Relaxed structures: Hf4RhPd

Films of Hf4RhPd were cut with (010) or (100) faces. Each has the bulk's composition, and bare surfaces. Indices refer to the conventional cell of the ordered crystal (Cmmm). On the tetragonal axes of the simpler crystal in which Rh and Pd aren't told apart, (010) is of the type {001} and (100) is of the type {110}. The in-plane lattice was held at the bulk's, and all atoms relaxed.

The (010) surface of Hf4RhPd (Cmmm), 10.5 Å film, relaxed in r2SCAN:
12
Lattice="4.6248 0 0 0 4.6287 0 0 0 21.5204" pbc="T T F"
Hf 0 0 6.543
Hf 2.312 2.314 6.541
Rh 0 2.314 7.876
Pd 2.312 0 7.977
Hf 0 0 9.745
Hf 2.312 2.314 9.744
Hf 2.312 0 11.777
Hf 0 2.314 11.775
Pd 2.312 2.314 13.544
Rh 0 0 13.645
Hf 2.312 0 14.98
Hf 0 2.314 14.977

The (010) surface of Hf4RhPd (Cmmm), 10.5 Å film, relaxed in PBEsol:
12
Lattice="4.6018 0 0 0 4.6028 0 0 0 21.5204" pbc="T T F"
Hf 0 0 6.588
Hf 2.301 2.301 6.582
Pd 2.301 0 8.027
Rh 0 2.301 7.98
Hf 0 0 9.747
Hf 2.301 2.301 9.742
Hf 2.301 0 11.778
Hf 0 2.301 11.773
Rh 0 0 13.54
Pd 2.301 2.301 13.494
Hf 2.301 0 14.938
Hf 0 2.301 14.932
